Relaxed structures: CuBiSCl2

A uniaxial stress strained CuBiSCl2 along [010]. Positive strain is tensile. The atoms and the rest of the lattice relaxed, so that the only stress is the imposed one.

CuBiSCl2 (Cmcm), relaxed in PBEsol (SIESTA) (doubtful: it relaxed to a cell whose proportions differ from the given one's by over 8%):
{"group": "Cmcm", "cell": {"a": 4.019, "b": 12.236, "c": 8.537}, "sites": [["Bi", "4c", 0, 0.2862, 0.25], ["Cl", "8f", 0, 0.3565, 0.5632], ["Cu", "4a", 0, 0, 0], ["S", "4c", 0, 0.0649, 0.75]]}

CuBiSCl2 (Cmcm), -1% uniaxial strain along [010], relaxed in PBE (VASP):
{"group": "Cmcm", "cell": {"a": 4.096, "b": 13.004, "c": 8.472}, "sites": [["Bi", "4c", 0, 0.2967, 0.25], ["Cl", "8f", 0, 0.3509, 0.5638], ["Cu", "4a", 0, 0, 0], ["S", "4c", 0, 0.0647, 0.75]]}

CuBiSCl2 (Cmcm), -1% uniaxial strain along [010], relaxed in PBEsol (SIESTA) (doubtful: it relaxed to a cell whose proportions differ from the given one's by over 8%):
{"group": "Cmcm", "cell": {"a": 4.037, "b": 12.114, "c": 8.55}, "sites": [["Bi", "4c", 0, 0.2853, 0.25], ["Cl", "8f", 0, 0.3569, 0.5629], ["Cu", "4a", 0, 0, 0], ["S", "4c", 0, 0.0651, 0.75]]}

CuBiSCl2 (Cmcm), -2% uniaxial strain along [010], relaxed in PBE (VASP):
{"group": "Cmcm", "cell": {"a": 4.111, "b": 12.872, "c": 8.484}, "sites": [["Bi", "4c", 0, 0.2957, 0.25], ["Cl", "8f", 0, 0.3514, 0.5635], ["Cu", "4a", 0, 0, 0], ["S", "4c", 0, 0.0649, 0.75]]}

CuBiSCl2 (Cmcm), -2% uniaxial strain along [010], relaxed in PBEsol (SIESTA) (doubtful: it relaxed to a cell whose proportions differ from the given one's by over 8%):
{"group": "Cmcm", "cell": {"a": 4.055, "b": 11.992, "c": 8.563}, "sites": [["Bi", "4c", 0, 0.2843, 0.25], ["Cl", "8f", 0, 0.3572, 0.5626], ["Cu", "4a", 0, 0, 0], ["S", "4c", 0, 0.0652, 0.75]]}

CuBiSCl2 (Cmcm), -3% uniaxial strain along [010], relaxed in PBE (VASP):
{"group": "Cmcm", "cell": {"a": 4.127, "b": 12.741, "c": 8.495}, "sites": [["Bi", "4c", 0, 0.2948, 0.25], ["Cl", "8f", 0, 0.3518, 0.5632], ["Cu", "4a", 0, 0, 0], ["S", "4c", 0, 0.0651, 0.75]]}

CuBiSCl2 (Cmcm), -3% uniaxial strain along [010], relaxed in PBEsol (SIESTA) (doubtful: it relaxed to a cell whose proportions differ from the given one's by over 8%):
{"group": "Cmcm", "cell": {"a": 4.074, "b": 11.869, "c": 8.575}, "sites": [["Bi", "4c", 0, 0.2834, 0.25], ["Cl", "8f", 0, 0.3574, 0.5623], ["Cu", "4a", 0, 0, 0], ["S", "4c", 0, 0.0653, 0.75]]}

CuBiSCl2 (Cmcm), -3% uniaxial strain along [010], other dimensions held, relaxed in PBE (VASP):
{"group": "Cmcm", "cell": {"a": 4.081, "b": 12.741, "c": 8.46}, "sites": [["Bi", "4c", 0, 0.2939, 0.25], ["Cl", "8f", 0, 0.3519, 0.5639], ["Cu", "4a", 0, 0, 0], ["S", "4c", 0, 0.0651, 0.75]]}

CuBiSCl2 (Cmcm), -3% uniaxial strain along [010], other dimensions held, relaxed in PBEsol (SIESTA) (doubtful: it relaxed to a cell whose proportions differ from the given one's by over 8%):
{"group": "Cmcm", "cell": {"a": 4.019, "b": 11.869, "c": 8.537}, "sites": [["Bi", "4c", 0, 0.2826, 0.25], ["Cl", "8f", 0, 0.3577, 0.5628], ["Cu", "4a", 0, 0, 0], ["S", "4c", 0, 0.065, 0.75]]}
